Relaxed structures: FeCo2NiSe6

In FeCo2NiSe6, one Co atom in 6 (site 1 of 2) was replaced by Zn or Cd. All runs used one cell of 30 atoms, in which the atoms and the lattice relaxed.

FeCo2NiSe6 (R3), relaxed in PBEsol:
{"group": "R3", "cell": {"a": 5.986, "c": 15.54}, "sites": [["Co", "3a", 0, 0, 0.1995], ["Co", "3a", 0, 0, 0.7015], ["Fe", "3a", 0, 0, 0.4968], ["Ni", "3a", 0, 0, 0.9996], ["Se", "9b", 0.0007, 0.31, 0.1012], ["Se", "9b", 0.0328, 0.6717, 0.2663]]}

FeCo2NiSe6 (R3), relaxed in HSE06:
{"group": "R3", "cell": {"a": 6.015, "c": 15.896}, "sites": [["Co", "3a", 0, 0, 0.1984], ["Co", "3a", 0, 0, 0.6978], ["Fe", "3a", 0, 0, 0.4981], ["Ni", "3a", 0, 0, 0.0033], ["Se", "9b", 0.0317, 0.667, 0.2666], ["Se", "9b", 0.0326, 0.3634, 0.7676]]}

FeCo2NiSe6 (R3), relaxed in HISS:
{"group": "R3", "cell": {"a": 6.012, "c": 15.886}, "sites": [["Co", "3a", 0, 0, 0.1982], ["Co", "3a", 0, 0, 0.6971], ["Fe", "3a", 0, 0, 0.4982], ["Ni", "3a", 0, 0, 0.0039], ["Se", "9b", 0.001, 0.6974, 0.6005], ["Se", "9b", 0.036, 0.3645, 0.7671]]}

Zn substituting for Co (site 1 of 2) in FeCo2NiSe6 (R3), 1 in 6, spin-polarized, relaxed in PBEsol:
30
Lattice="-3.0501 5.2829 0 6.1002 0 0 0 0 -15.302" pbc="T T T"
Ni 0 0 -15.24
Se 0.984 1.861 -14.198
Se -1.93 3.5 -14.198
Se 0.946 5.205 -14.198
Co 3.05 1.761 -13.158
Fe 0 3.522 -12.829
Se 2.089 0.086 -11.719
Se 4.982 1.766 -11.719
Se 2.08 3.431 -11.719
Co 0 0 -10.618
Ni 3.05 1.761 -10.249
Se 0.944 1.674 -9.201
Se -2.073 3.628 -9.201
Se 1.129 5.264 -9.201
Co 0 3.522 -8.196
Fe 0 0 -7.829
Se -0.93 1.857 -6.715
Se 1.907 3.549 -6.715
Se -0.977 5.16 -6.715
Co 3.05 1.761 -5.723
Ni 0 3.522 -5.204
Se 3.811 0.198 -4.117
Se 1.316 1.883 -4.117
Se 4.023 3.202 -4.117
Zn 0 0 -3.381
Fe 3.05 1.761 -2.367
Se -0.938 1.698 -1.437
Se 2.048 3.622 -1.437
Se -1.111 5.246 -1.437
Co 0 3.522 -0.229

Cd substituting for Co (site 1 of 2) in FeCo2NiSe6 (R3), 1 in 6, spin-polarized, relaxed in PBEsol:
30
Lattice="-3.0713 5.3197 0 6.1427 0 0 0 0 -15.4016" pbc="T T T"
Ni 0 0 -15.286
Se 0.993 1.868 -14.233
Se -1.951 3.526 -14.233
Se 0.957 5.246 -14.233
Co 3.071 1.773 -13.192
Fe 0 3.546 -12.888
Se 2.098 0.081 -11.78
Se 5.024 1.776 -11.78
Se 2.093 3.462 -11.78
Co 0 0 -10.675
Ni 3.071 1.773 -10.333
Se 0.95 1.693 -9.288
Se -2.08 3.65 -9.288
Se 1.13 5.296 -9.288
Co 0 3.546 -8.272
Fe 0 0 -7.934
Se -0.943 1.849 -6.825
Se 1.942 3.578 -6.825
Se -0.998 5.212 -6.825
Co 3.071 1.773 -5.829
Ni 0 3.546 -5.364
Se 3.697 0.184 -4.208
Se 1.382 2.026 -4.208
Se 4.135 3.11 -4.208
Cd 0 0 -3.437
Fe 3.071 1.773 -2.331
Se -0.957 1.729 -1.352
Se 2.052 3.626 -1.352
Se -1.095 5.284 -1.352
Co 0 3.546 -0.134

Cd substituting for Co (site 1 of 2) in FeCo2NiSe6 (R3), 1 in 6, spin-polarized, relaxed in HISS (doubtful):
30
Lattice="-3.1378 5.4349 0 6.2757 0 0 0 0 -16.1414" pbc="T T T"
Ni 0 0 -16.064
Se 0.977 1.941 -14.877
Se -1.946 3.619 -14.877
Se 0.969 5.31 -14.877
Co 3.138 1.812 -13.827
Fe 0 3.623 -13.419
Se 2.138 0.126 -12.345
Se 5.098 1.788 -12.345
Se 2.178 3.521 -12.345
Co 0 0 -11.218
Ni 3.138 1.812 -10.817
Se 0.952 1.694 -9.712
Se -2.147 3.763 -9.712
Se 1.195 5.413 -9.712
Co 0 3.623 -8.628
Fe 0 0 -8.265
Se -0.976 1.913 -7.164
Se 1.969 3.634 -7.164
Se -0.993 5.323 -7.164
Co 3.138 1.812 -6.078
Ni 0 3.623 -5.65
Se 3.87 0.195 -4.519
Se 1.371 1.986 -4.519
Se 4.172 3.254 -4.519
Cd 0 0 -3.462
Fe 3.138 1.812 -2.489
Se -0.919 1.788 -1.416
Se 2.049 3.745 -1.416
Se -1.129 5.337 -1.416
Co 0 3.623 -0.179
